Computed properties of Rh5GaP (P4/mmm)

This crystal was built from Pd5GaP (P4/mmm) by replacing Pd by Rh.

The DFT code relaxed the cell in r2SCAN, with the DFT code's soft PAW datasets, plane waves to 500 eV, Gaussian smearing of 0.1 eV. A copy was also relaxed with the hybrid HSE06, PBEsol and the machine-learned potential MACE-MPA-0.

Computing times, on virtual CPUs of a shared AMD EPYC server
Method | k-points | One run
r2SCAN | 10×10×6 | 49 s on 1 CPU
PBEsol | 10×10×6 | 32 s on 1 CPU
r2SCAN+rVV10 | 10×10×6 | 38 s on 1 CPU
HSE06 | 8×8×5 | 57 s on 4 CPUs
HSEsol | 8×8×5 | 58 s on 4 CPUs
MACE-MPA-0 | n/a | under 1 s on 1 CPU
PBEsol+DMFT (w2dynamics) | 10×10×6 | not given
One run is the wall time to compute the 7-atom cell from scratch, at fixed geometry with those k-points, plus any analysis of its bands, orbitals and charges, which differs between methods. DMFT's k-points and times are for primitive cells, which can have fewer atoms, and one run covers its bands and all the iterations of its loop.

The formation energy's elemental references include orthorhombic P. HSE06 tends to make a metal's bands too wide and its moments too large, so a GGA is often nearer to measurement. The density of states is a broadened average over interpolated bands, and can be 20% or more from the value at the Fermi level itself.

The crystal is tetragonal (P4/mmm). Its primitive cell in extended XYZ format, in Å:
7
Lattice="3.9084 0 0 0 3.9084 0 0 0 6.3834" pbc="T T T"
P 0 0 3.192
Ga 1.954 1.954 0
Rh 0 0 0
Rh 0 1.954 1.843
Rh 0 1.954 4.54
Rh 1.954 0 1.843
Rh 1.954 0 4.54

Property | r2SCAN | HSE06 | PBEsol | MACE-MPA-0
Formation energy (eV/atom) | −0.460 | −0.625 | −0.433 | −0.413
Volume per atom (Å³) | 13.93 | 13.75 | 13.74 | 14.23
Bulk modulus (GPa) | 237 | 247 | 246 | 221
Density of states at E_F (states/eV per atom) | 0.68 | 0.41 | 0.76 | n/a
Shear modulus (GPa) | 88 | 97 | 93 | 81
Debye temperature from elasticity (K) | 402 | 422 | 412 | 387
Highest phonon at Γ (cm⁻¹) | n/a | 356 | 361 | 316

It has no band gap in r2SCAN, and the states at the Fermi level are mainly Rh d. It has none in HSE06 or HSEsol either. Dynamical mean-field theory (PBEsol+DMFT in w2dynamics; U = 4.5 eV and J = 0.67 eV on Rh d; a static U of 2 eV on P p) describes the paramagnet at 600 K. Such results depend on U and J, and some true Mott insulators stay metals. The paramagnet is a Fermi liquid. It has a mass enhancement of 1.2 and no large unscreened d moment.

At 0 K, PBEsol finds no imaginary vibration at the zone centre.